Eu5Cd2Zn3 (P4/mmm)

The starting structure is that of Sr5Cd4Zn (P4/mmm), with Sr replaced by Eu, and the Cd on one of its sites replaced by Zn.

Method
VASP relaxed the atoms and the lattice in PBE+U, with PBE PAW potentials (Zn, Cd, Eu), a 520 eV cutoff, Gaussian smearing of 0.1 eV, U = 6 eV on Eu f and 7×7×2 k-points along the computed cell's own vectors. The spins are collinear and spin–orbit coupling is left out, so no moment has an orbital part. An atom's moment is the part within a sphere round it, so the atoms' moments needn't add up to the cell's.

Computing times, on virtual CPUs of a shared Intel Xeon server
Method | k-points | Work | Runs | Total CPU time
PBE+U (VASP) | 7×7×2 | 1 cell of 10 atoms, relaxed | 6 | 160 h
A total includes any relaxation, mostly from another method's geometry, and further runs for band edges, spin states, other properties or references, whose cells and meshes can differ.

The PBE+U formation energy is against the pure elements, each relaxed by the same method, and has no fitted corrections. In a test on known compounds, such values lay typically 0.05 eV per atom from measured enthalpies, and over 0.18 in one case of ten. It doesn't show whether the crystal is stable against other compounds.

Structure
The crystal is tetragonal (P4/mmm). Its 10-atom cell in fractional coordinates:
a, b, c = 3.894, 3.894, 19.622 Å; α, β, γ = 90°, 90°, 90°
Zn 0 0 0
Zn 0 0 0.4038
Zn 0 0 0.5962
Cd 0 0 0.2021
Cd 0 0 0.7979
Eu 0.5 0.5 0.0956
Eu 0.5 0.5 0.3083
Eu 0.5 0.5 0.5
Eu 0.5 0.5 0.6917
Eu 0.5 0.5 0.9044

Spin moments in μB, in the same order of atoms:
PBE+U: 0.01 0.01 0.01 0.01 0.01 6.76 6.76 6.76 6.76 6.76

Results
Net spin moment of the 10-atom cell: PBE+U gives 36.17 μB
Formation energy: PBE+U gives −0.274 eV/atom
Volume: PBE+U gives 29.75 Å³ per atom

In PBE+U the state given has parallel spins, and no gap or one of under 0.1 eV. Its spins started with sizes of 7 μB on Eu. The crystal was relaxed from a start with parallel spins. No other order was tried, so the true one is left open. The relaxation kept the symmetry of the atoms and their starting spins. Any distortions of under 0.02 Å were then averaged out.